Computed properties of Cd4HgSeTe4 (P1)

This crystal was built from Zn5SeTe4 (I-4; itself made from ZnTe by substitution) by replacing Zn by Cd, then replacing 20% of the Cd by Hg in an ordered pattern.

We optimised the atoms and lattice with plane-wave r2SCAN in VASP. We then ran the hybrid HSE06 (VASP) on the result. For comparison we relaxed it with PBEsol (VASP).

Computing times, on virtual CPUs of a shared Intel Xeon server
Method | k-points | One run
r2SCAN (VASP) | 5×5×5 | 4.9 min on 8 CPUs
PBEsol (VASP) | 5×5×5 | 5.5 min on 2 CPUs
SCAN (VASP) | 5×5×5 | 8.1 min on 4 CPUs
HSE06 (VASP) | 3×3×3 | 7.8 min on 16 CPUs
One run is the wall time to compute the 10-atom cell from scratch, at fixed geometry with those k-points, plus any analysis of its bands, orbitals and charges, which differs between methods.

Spin-orbit coupling is left out of the properties listed below, though the crystal holds Hg and Te.

Property | r2SCAN | HSE06 | PBEsol
Band gap (eV) | 0.74 | 1.07 | 0.27
Formation energy (eV/atom) | −0.514 | n/a | −0.356
Volume per atom (Å³) | 33.98 | n/a | 33.03
Harmonic-mean electron mass (m_e) | 0.065 | n/a | n/a

In r2SCAN the gap is direct; the valence edge is mainly Te p; the conduction edge is mainly Cd s and Te s.

At 0 K, the machine-learned potential PET-MAD-S 1.6 finds no imaginary vibration in a supercell of 80 atoms. Its r2SCAN energy of mixing from Cd5SeTe4 and Hg5SeTe4 in the I-4 structure is +4 meV/atom.

The crystal is triclinic, P1 (No. 1), with a = 6.478 Å, b = 7.933 Å, c = 7.933 Å, α = 80.4°, β = 65.9°, γ = 65.9°. Its sites are Hg (0.292, 0.795, 0.599); Cd (0.499, 0.998, 0.001), (0.678, 0.212, 0.402), (0.921, 0.403, 0.786), (0.110, 0.595, 0.213); Se (0.251, 0.500, 0.500); Te (0.454, 0.694, 0.898), (0.652, 0.896, 0.302), (0.846, 0.105, 0.697), (0.047, 0.303, 0.102).